MgHf3Ir2NiIn2 (Amm2)

MgHf3Ir2NiIn2 was derived from MgZr3Ir2NiAl2 (Amm2) by replacing Al by Ga, then replacing Ga by In, then replacing Zr by Hf.

The geometry is from r2SCAN (our DFT code, 500 eV cutoff) under symmetry constraints. Values from the hybrid HSE06 (our DFT code), PBEsol (our DFT code) and the machine-learned potential SevenNet-0 follow a separate relaxation.

Computing times, on virtual CPUs of a shared AMD EPYC server
Method | k-points | One run
r2SCAN (our DFT code) | 9×5×5 | 2 min on 1 CPU
PBEsol (our DFT code) | 9×5×5 | 83 s on 1 CPU
mBEEF (VASP) | 9×5×5 | not given
r2SCAN+rVV10 (our DFT code) | 9×5×5 | 70 s on 1 CPU
HSE06 (our DFT code) | 9×5×5 | 80 s on 8 CPUs
HSE12s (our DFT code) | 9×5×5 | 1.9 min on 8 CPUs
SevenNet-0 | n/a | under 1 s on 1 CPU
PBEsol+DMFT (w2dynamics) | 10×6×6 | not given
One run is the wall time to compute the 9-atom cell from scratch, at fixed geometry with those k-points, plus any analysis of its bands, orbitals and charges, which differs between methods. DMFT's k-points and times are for primitive cells, which can have fewer atoms, and one run covers its bands and all the iterations of its loop.

The properties listed below are for a state with no moment on Ni. HSE06 tends to make a metal's bands too wide and its moments too large, so a GGA is often nearer to measurement. The density of states is a broadened average over interpolated bands, and can be 20% or more from the value at the Fermi level itself.

The crystal is orthorhombic (Amm2). Its primitive cell in extended XYZ format, in Å:
9
Lattice="3.2686 0 0 0 6.5794 3.7493 0 -6.5794 3.7493" pbc="T T T"
Mg 0 0 0.066
In 0 1.701 4.702
In 0 -1.701 4.702
Ni 1.634 0 5.662
Hf 1.634 0 2.627
Hf 1.634 -3.939 3.431
Hf 1.634 3.939 3.431
Ir 0 2.162 1.864
Ir 0 -2.162 1.864

At 0 K, PBEsol finds no imaginary vibration at the zone centre, though SevenNet-0 finds it unstable, with imaginary vibration in a supercell of 36 atoms (down to 42i cm⁻¹).

Property | r2SCAN | HSE06 | PBEsol | SevenNet-0
Formation energy (eV/atom) | −0.615 | −0.663 | −0.550 | −0.558
Volume per atom (Å³) | 17.92 | 17.93 | 17.61 | 18.42
Bulk modulus (GPa) | 149 | n/a | 150 | 112
Density of states at E_F (states/eV per atom) | 0.53 | 0.39 | 0.56 | n/a
Shear modulus (GPa) | 59 | n/a | 58 | 19
Debye temperature from elasticity (K) | 275 | n/a | 272 | 160
Highest phonon at Γ (cm⁻¹) | n/a | n/a | 319 | 288

It has no band gap in r2SCAN. It has none in HSE06 or HSE12s either. Dynamical mean-field theory (PBEsol+DMFT in w2dynamics; U = 8.5 eV and J = 0.93 eV on Ni d) describes the paramagnet at 600 K. Such results depend on U and J. The paramagnet is a Fermi liquid. It has a mass enhancement of 1.0 and no large unscreened d moment.